Relaxed structures: CoTeO3

Films of CoTeO3 were cut with (001) or (100) faces. Each has the bulk's composition, and bare surfaces. The in-plane lattice was held at the bulk's, and all atoms relaxed.

The (001) surface of CoTeO3 (Pnma), 10.5 Å film, spin-polarized, not the ground state, relaxed in HSE06:
40
Lattice="6.017 0 0 0 7.5232 0 0 0 22.5542" pbc="T T F"
O 1.825 0.514 6.162
O 1.825 3.247 6.162
Te 2.998 5.642 6.57
Te 3.004 1.881 6.706
O 1.152 5.642 7.049
Co 0.477 0.051 7.466
Co 0.477 3.71 7.466
O 3.785 4.315 7.675
O 3.785 6.97 7.675
O 5.749 1.881 8.059
O 2.621 1.881 8.556
O 1.042 4.214 9.376
O 1.042 7.071 9.376
Co 3.009 3.86 9.517
Co 3.009 7.425 9.517
Te 5.88 1.881 9.975
Te 5.905 5.642 9.964
O 4.674 0.496 10.36
O 4.674 3.266 10.36
O 3.235 5.642 10.748
O 0.226 5.642 11.806
O 1.665 0.496 12.194
O 1.665 3.266 12.194
Te 2.872 1.881 12.579
Te 2.897 5.642 12.59
Co 0.001 3.86 13.037
Co 0.001 7.425 13.037
O 4.051 4.214 13.178
O 4.051 7.071 13.178
O 5.63 1.881 13.999
O 2.741 1.881 14.495
O 0.777 4.315 14.879
O 0.777 6.97 14.879
Co 3.486 0.051 15.088
Co 3.486 3.71 15.088
O 4.16 5.642 15.505
Te 6.013 1.881 15.848
Te 6.007 5.642 15.985
O 4.834 0.514 16.392
O 4.834 3.247 16.392

The (001) surface of CoTeO3 (Pnma), 10.5 Å film, spin-polarized, not the ground state, relaxed in PBEsol:
40
Lattice="5.9765 0 0 0 7.2943 0 0 0 22.5542" pbc="T T F"
O 1.863 0.454 6.271
O 1.863 3.193 6.271
Te 2.966 5.471 6.649
Te 3.094 1.824 6.873
O 1.052 5.471 7.084
Co 0.463 0.028 7.511
Co 0.463 3.619 7.511
O 3.749 4.137 7.838
O 3.749 6.804 7.838
O 5.749 1.824 8.068
O 2.64 1.824 8.749
O 1.034 4.041 9.392
O 1.034 6.901 9.392
Co 2.943 3.707 9.635
Co 2.943 7.234 9.635
Te 5.944 1.824 10.032
Te 5.735 5.471 9.957
O 4.655 0.437 10.433
O 4.655 3.21 10.433
O 3.172 5.471 10.716
O 0.183 5.471 11.838
O 1.667 0.437 12.121
O 1.667 3.21 12.121
Te 2.956 1.824 12.522
Te 2.747 5.471 12.598
Co 5.931 3.707 12.919
Co 5.931 7.234 12.919
O 4.022 4.041 13.162
O 4.022 6.901 13.162
O 5.628 1.824 13.805
O 2.761 1.824 14.486
O 0.761 4.137 14.716
O 0.761 6.804 14.716
Co 3.451 0.028 15.044
Co 3.451 3.619 15.044
O 4.04 5.471 15.47
Te 0.106 1.824 15.681
Te 5.954 5.471 15.905
O 4.852 0.454 16.283
O 4.852 3.193 16.283

The (001) surface of CoTeO3 (Pnma), 10.5 Å film, spin-polarized, not the ground state, relaxed in r2SCAN:
40
Lattice="6.0159 0 0 0 7.4745 0 0 0 22.5542" pbc="T T F"
O 1.837 0.502 6.203
O 1.837 3.235 6.203
Te 3.011 5.606 6.603
Te 3.038 1.869 6.756
O 1.139 5.606 7.064
Co 0.479 0.043 7.484
Co 0.479 3.694 7.484
O 3.784 4.272 7.739
O 3.784 6.939 7.739
O 5.767 1.869 8.068
O 2.644 1.869 8.618
O 1.041 4.173 9.384
O 1.041 7.038 9.384
Co 2.988 3.824 9.564
Co 2.988 7.388 9.564
Te 5.898 1.869 10.003
Te 5.865 5.606 9.959
O 4.667 0.478 10.388
O 4.667 3.259 10.388
O 3.202 5.606 10.736
O 0.194 5.606 11.818
O 1.659 0.478 12.167
O 1.659 3.259 12.167
Te 2.89 1.869 12.551
Te 2.857 5.606 12.595
Co 5.996 3.824 12.99
Co 5.996 7.388 12.99
O 4.049 4.173 13.17
O 4.049 7.038 13.17
O 5.652 1.869 13.936
O 2.759 1.869 14.487
O 0.776 4.272 14.815
O 0.776 6.939 14.815
Co 3.487 0.043 15.07
Co 3.487 3.694 15.07
O 4.147 5.606 15.49
Te 0.03 1.869 15.798
Te 0.003 5.606 15.951
O 4.845 0.502 16.351
O 4.845 3.235 16.351

The (100) surface of CoTeO3 (Pnma), 12.0 Å film, spin-polarized, not the ground state, relaxed in HSE06:
40
Lattice="7.5232 0 0 0 5.3508 0 0 0 24.1587" pbc="T T F"
O 4.208 3.612 6.638
O 7.076 3.612 6.638
O 5.642 0.958 7.09
Te 1.881 2.655 7.375
Te 5.642 2.816 7.589
Co 3.863 5.342 7.684
Co 7.422 5.342 7.684
O 1.881 4.492 7.809
O 0.543 1.892 8.539
O 3.219 1.892 8.539
O 4.267 4.604 9.565
O 7.018 4.604 9.565
O 5.642 1.726 10.286
Co 3.778 2.642 10.476
Co 7.507 2.642 10.476
Te 1.881 0.026 10.553
Te 5.642 5.241 10.745
O 1.881 3.493 10.816
O 0.496 0.632 11.722
O 3.265 0.632 11.722
O 4.258 3.308 12.436
O 7.027 3.308 12.436
O 5.642 0.818 13.343
Te 1.881 2.566 13.414
Te 5.642 2.702 13.605
Co 0.016 5.318 13.683
Co 3.746 5.318 13.683
O 1.881 4.401 13.873
O 0.505 1.929 14.593
O 3.256 1.929 14.593
O 4.304 4.568 15.62
O 6.981 4.568 15.62
O 5.642 1.816 16.35
Co 0.101 2.667 16.475
Co 3.66 2.667 16.475
Te 1.881 0.141 16.57
Te 5.642 5.331 16.784
O 1.881 3.633 17.069
O 0.447 0.936 17.52
O 3.315 0.936 17.52

The (100) surface of CoTeO3 (Pnma), 12.0 Å film, spin-polarized, not the ground state, relaxed in PBEsol:
40
Lattice="7.2943 0 0 0 5.2707 0 0 0 24.1587" pbc="T T F"
O 4.009 3.538 6.647
O 6.932 3.538 6.647
O 5.471 0.85 7.151
Te 1.824 2.615 7.341
Te 5.471 2.767 7.66
O 1.824 4.498 7.809
Co 3.757 5.251 7.755
Co 7.184 5.251 7.755
O 0.483 1.843 8.604
O 3.164 1.843 8.604
O 4.092 4.524 9.568
O 6.85 4.524 9.568
O 5.471 1.761 10.318
Te 1.824 0.07 10.484
Co 3.656 2.603 10.468
Co 7.285 2.603 10.468
O 1.824 3.412 10.817
Te 5.471 5.167 10.851
O 0.429 0.659 11.73
O 3.218 0.659 11.73
O 4.077 3.295 12.429
O 6.865 3.295 12.429
O 5.471 0.777 13.342
Te 1.824 2.531 13.308
Te 5.471 2.706 13.675
Co 0.009 5.238 13.691
Co 3.638 5.238 13.691
O 1.824 4.396 13.841
O 0.445 1.889 14.59
O 3.203 1.889 14.59
O 4.13 4.478 15.555
O 6.811 4.478 15.555
O 5.471 1.863 16.35
Co 0.11 2.616 16.404
Co 3.537 2.616 16.404
Te 1.824 0.131 16.499
Te 5.471 5.251 16.818
O 1.824 3.486 17.008
O 0.362 0.902 17.512
O 3.285 0.902 17.512

The (100) surface of CoTeO3 (Pnma), 12.0 Å film, spin-polarized, not the ground state, relaxed in r2SCAN:
40
Lattice="7.4745 0 0 0 5.3492 0 0 0 24.1587" pbc="T T F"
O 4.162 3.625 6.638
O 7.05 3.625 6.638
O 5.606 0.941 7.118
Te 1.869 2.66 7.366
Te 5.606 2.826 7.605
Co 3.83 0.001 7.692
Co 7.381 0.001 7.692
O 1.869 4.515 7.804
O 0.525 1.893 8.559
O 3.212 1.893 8.559
O 4.222 4.605 9.553
O 6.99 4.605 9.553
O 5.606 1.736 10.296
Co 3.749 2.629 10.472
Co 7.463 2.629 10.472
Te 1.869 0.028 10.552
O 1.869 3.47 10.797
Te 5.606 5.23 10.756
O 0.478 0.615 11.748
O 3.26 0.615 11.748
O 4.215 3.289 12.411
O 6.997 3.289 12.411
O 5.606 0.795 13.362
Te 1.869 2.556 13.403
Te 5.606 2.702 13.607
Co 0.012 5.304 13.687
Co 3.725 5.304 13.687
O 1.869 4.41 13.863
O 0.484 1.931 14.605
O 3.253 1.931 14.605
O 4.263 4.567 15.6
O 6.949 4.567 15.6
O 5.606 1.841 16.355
Co 0.093 2.676 16.467
Co 3.644 2.676 16.467
Te 1.869 0.151 16.553
Te 5.606 5.334 16.793
O 1.869 3.616 17.041
O 0.425 0.951 17.521
O 3.312 0.951 17.521
